Relaxed structures: NbW2MoSi8

One point defect at a time was put into NbW2MoSi8: Si vacancy (next to 2 Nb, 5 Si and 3 W); Si vacancy (next to 2 Mo, 5 Si and 3 W); W vacancy (site 1 of 2). The perfect cell has 24 atoms. Its lattice was held, and the atoms relaxed.

A neutral Si vacancy (next to 2 Nb, 5 Si and 3 W) in NbW2MoSi8 (P2/m), 24-atom cell, relaxed in LDA (GPAW):
23
Lattice="0 0 -6.3895 -2.407 5.9245 0 8.4925 0.0008 3.1947" pbc="T T T"
W 4.203 0.032 -4.754
Si 0.589 1.983 -4.812
Nb 3.048 2.958 -4.779
Si -0.601 4.909 -4.804
W 0.049 0.012 -3.195
Si 2.418 0.957 -3.195
Si 4.904 1.977 -3.195
Mo -1.182 2.941 -3.195
Si 1.204 3.976 -3.195
Si 3.646 4.966 -3.195
W 4.203 0.032 -1.635
Si 6.675 0.935 -1.565
Si 0.589 1.983 -1.578
Nb 3.048 2.958 -1.611
Si -0.601 4.909 -1.586
Si 5.472 3.973 -1.548
W 0.007 0.007 0
Si 2.43 0.962 0
Si 4.879 1.93 0
Si 1.277 4.03 0
Si 5.472 3.973 1.548
Si 6.675 0.935 1.565
Mo 7.289 2.958 3.195

A neutral Si vacancy (next to 2 Mo, 5 Si and 3 W) in NbW2MoSi8 (P2/m), 24-atom cell, relaxed in LDA (GPAW):
23
Lattice="0 0 -6.3895 -2.407 5.9245 0 8.4925 0.0008 3.1947" pbc="T T T"
Si 0.574 1.96 -4.792
Si 2.415 0.885 -3.244
Si 4.879 1.975 -3.172
Si 1.143 4.014 -3.243
Si 3.669 4.952 -3.17
W 4.25 0.003 -1.597
Si 6.698 1.008 -1.597
Si 0.613 1.981 -1.597
Nb 3.033 2.959 -1.597
Si 5.623 4.006 -1.597
Si -0.612 4.92 -1.597
W 8.466 0.023 0.033
Si 2.415 0.885 0.05
Si 4.879 1.975 -0.023
Mo 7.286 2.924 0.035
Si 1.143 4.014 0.048
Si 3.669 4.952 -0.025
W 4.314 0.027 1.597
Si 6.682 1.002 1.597
Nb 3.042 2.964 1.597
Si 5.503 3.956 1.597
W 8.466 0.023 3.162
Mo 7.286 2.924 3.16

A neutral W vacancy (site 1 of 2) in NbW2MoSi8 (P2/m), 24-atom cell, relaxed in LDA (GPAW):
{"group": "C2/m", "cell": {"a": 16.985, "b": 6.389, "c": 6.395, "beta": 112.11}, "sites": [["Mo", "2c", 0, 0, 0.5], ["Mo", "2d", 0, 0.5, 0.5], ["Nb", "4f", 0.25, 0.25, 0.5], ["Si", "4i", 0.1645, 0.5, 0.6687], ["Si", "4i", 0.1653, 0, 0.6687], ["Si", "4i", 0.1654, 0.5, 0.162], ["Si", "4i", 0.1684, 0, 0.1648], ["Si", "8j", 0.0802, 0.2455, 0.3264], ["Si", "8j", 0.0802, 0.2447, 0.8351], ["W", "2b", 0, 0.5, 0], ["W", "4e", 0.25, 0.25, 0]]}
